Relaxed structures: Zr8Al2C3N3

In Zr8Al2C3N3, one C atom in 9 (site 1 of 2) was replaced by B, O or P. All runs used one cell of 48 atoms, in which the atoms and the lattice relaxed.

B substituting for C (site 1 of 2) in Zr8Al2C3N3 (P-3m1), 1 in 9, relaxed in r2SCAN:
{"group": "P-31m", "cell": {"a": 5.727, "c": 25.072}, "sites": [["Al", "6k", 0, 0.3305, 0.2544], ["B", "1a", 0, 0, 0], ["C", "2c", "1/3", "2/3", 0], ["C", "6k", 0, 0.3345, 0.8874], ["N", "1b", 0, 0, 0.5], ["N", "2d", "1/3", "2/3", 0.5], ["N", "6k", 0, 0.3335, 0.6036], ["Zr", "2e", 0, 0, 0.1587], ["Zr", "2e", 0, 0, 0.3468], ["Zr", "4h", "1/3", "2/3", 0.1598], ["Zr", "4h", "1/3", "2/3", 0.3464], ["Zr", "6k", 0, 0.3335, 0.4466], ["Zr", "6k", 0, 0.339, 0.0535]]}

B substituting for C (site 1 of 2) in Zr8Al2C3N3 (P-3m1), 1 in 9, relaxed in PBEsol:
{"group": "P-31m", "cell": {"a": 5.68, "c": 24.896}, "sites": [["Al", "6k", 0, 0.331, 0.2542], ["B", "1a", 0, 0, 0], ["C", "2c", "1/3", "2/3", 0], ["C", "6k", 0, 0.3343, 0.8879], ["N", "1b", 0, 0, 0.5], ["N", "2d", "1/3", "2/3", 0.5], ["N", "6k", 0, 0.3335, 0.6041], ["Zr", "2e", 0, 0, 0.1585], ["Zr", "2e", 0, 0, 0.3471], ["Zr", "4h", "1/3", "2/3", 0.1595], ["Zr", "4h", "1/3", "2/3", 0.3468], ["Zr", "6k", 0, 0.3334, 0.4468], ["Zr", "6k", 0, 0.3396, 0.0536]]}

O substituting for C (site 1 of 2) in Zr8Al2C3N3 (P-3m1), 1 in 9, relaxed in r2SCAN:
{"group": "P-31m", "cell": {"a": 5.696, "c": 25.048}, "sites": [["Al", "6k", 0, 0.3325, 0.253], ["C", "2c", "1/3", "2/3", 0], ["C", "6k", 0, 0.3332, 0.8904], ["N", "1b", 0, 0, 0.5], ["N", "2d", "1/3", "2/3", 0.5], ["N", "6k", 0, 0.3335, 0.6041], ["O", "1a", 0, 0, 0], ["Zr", "2e", 0, 0, 0.1587], ["Zr", "2e", 0, 0, 0.3458], ["Zr", "4h", "1/3", "2/3", 0.1592], ["Zr", "4h", "1/3", "2/3", 0.3457], ["Zr", "6k", 0, 0.3333, 0.4462], ["Zr", "6k", 0, 0.3381, 0.0543]]}

O substituting for C (site 1 of 2) in Zr8Al2C3N3 (P-3m1), 1 in 9, relaxed in PBEsol:
{"group": "P-31m", "cell": {"a": 5.654, "c": 24.862}, "sites": [["Al", "6k", 0, 0.3333, 0.2528], ["C", "2c", "1/3", "2/3", 0], ["C", "6k", 0, 0.333, 0.8904], ["N", "1b", 0, 0, 0.5], ["N", "2d", "1/3", "2/3", 0.5], ["N", "6k", 0, 0.3334, 0.6046], ["O", "1a", 0, 0, 0], ["Zr", "2e", 0, 0, 0.1583], ["Zr", "2e", 0, 0, 0.3462], ["Zr", "4h", "1/3", "2/3", 0.1586], ["Zr", "4h", "1/3", "2/3", 0.3461], ["Zr", "6k", 0, 0.3333, 0.4465], ["Zr", "6k", 0, 0.3368, 0.0538]]}

P substituting for C (site 1 of 2) in Zr8Al2C3N3 (P-3m1), 1 in 9, relaxed in r2SCAN:
{"group": "P-31m", "cell": {"a": 5.751, "c": 25.087}, "sites": [["Al", "6k", 0, 0.3304, 0.2552], ["C", "2c", "1/3", "2/3", 0], ["C", "6k", 0, 0.3335, 0.8859], ["N", "1b", 0, 0, 0.5], ["N", "2d", "1/3", "2/3", 0.5], ["N", "6k", 0, 0.3335, 0.6032], ["P", "1a", 0, 0, 0], ["Zr", "2e", 0, 0, 0.1606], ["Zr", "2e", 0, 0, 0.3474], ["Zr", "4h", "1/3", "2/3", 0.1619], ["Zr", "4h", "1/3", "2/3", 0.347], ["Zr", "6k", 0, 0.3335, 0.4467], ["Zr", "6k", 0, 0.3518, 0.0563]]}

P substituting for C (site 1 of 2) in Zr8Al2C3N3 (P-3m1), 1 in 9, relaxed in PBEsol:
{"group": "P-31m", "cell": {"a": 5.705, "c": 24.909}, "sites": [["Al", "6k", 0, 0.331, 0.255], ["C", "2c", "1/3", "2/3", 0], ["C", "6k", 0, 0.3331, 0.8862], ["N", "1b", 0, 0, 0.5], ["N", "2d", "1/3", "2/3", 0.5], ["N", "6k", 0, 0.3335, 0.6037], ["P", "1a", 0, 0, 0], ["Zr", "2e", 0, 0, 0.1604], ["Zr", "2e", 0, 0, 0.3477], ["Zr", "4h", "1/3", "2/3", 0.1615], ["Zr", "4h", "1/3", "2/3", 0.3475], ["Zr", "6k", 0, 0.3334, 0.447], ["Zr", "6k", 0, 0.3516, 0.0562]]}
